Ca4Pd2N (I4/mmm)

The starting structure is a calculated one from the Alexandria database (agm001076894).

We optimised the atoms and lattice with plane-wave PBEsol in our DFT code, keeping the symmetry. We then ran the hybrid HSE06 (our DFT code) and the hybrid HSE03 (our DFT code) on the result. For comparison we relaxed it with the machine-learned potential PET-OMat-S.

Computing times, on virtual CPUs of a shared AMD EPYC server
Method | k-points | One run
PBEsol (our DFT code) | 9×9×9 | 40 s on 1 CPU
r2SCAN (VASP) | 9×9×9 | not given
HSE06 (our DFT code) | 9×9×9 | 70 s on 16 CPUs
HSE03 (our DFT code) | 9×9×9 | 41 s on 16 CPUs
PET-OMat-S | n/a | under 1 s on 1 CPU
One run is the wall time to compute the 7-atom cell from scratch, at fixed geometry with those k-points, plus any analysis of its bands, orbitals and charges, which differs between methods.

HSE06 tends to make a metal's bands too wide and its moments too large, so a GGA is often nearer to measurement. HSE03 tends to make a metal's bands too wide and its moments too large, so a GGA is often nearer to measurement. HSE03 is the screened hybrid HSE with about the range that was first printed for it, which is shorter than HSE06's. The density of states is a broadened average over interpolated bands, and can be 20% or more from the value at the Fermi level itself.

data_Ca4Pd2N
_symmetry_space_group_name_H-M 'I4/mmm'
_symmetry_Int_Tables_number 139
_cell_length_a 4.673
_cell_length_b 4.673
_cell_length_c 14.567
_cell_angle_alpha 90
_cell_angle_beta 90
_cell_angle_gamma 90
loop_
_atom_site_label
_atom_site_fract_x
_atom_site_fract_y
_atom_site_fract_z
N1 0 0 0
Ca1 0 0.5 0
Ca2 0 0 0.1663
Pd1 0 0 0.3639

Property | Method and value
Formation energy (eV/atom) | PBEsol gives −0.595, PET-OMat-S gives −0.637
Volume per atom (Å³) | PBEsol gives 22.72, PET-OMat-S gives 23.88
Bulk modulus (GPa) | PBEsol gives 52, PET-OMat-S gives 49
Density of states at E_F (states/eV per atom) | PBEsol gives 0.50, HSE06 gives 0.40, HSE03 gives 0.43
Shear modulus (GPa) | PBEsol gives 20, PET-OMat-S gives 21
Debye temperature from elasticity (K) | PBEsol gives 265, PET-OMat-S gives 271
Highest phonon at Γ (cm⁻¹) | PBEsol gives 408, PET-OMat-S gives 393

It has no band gap in PBEsol. It has none in HSE06 or HSE03 either.

At 0 K, PBEsol finds no imaginary vibration at the zone centre, though PET-OMat-S finds a vibration that is very soft or unstable.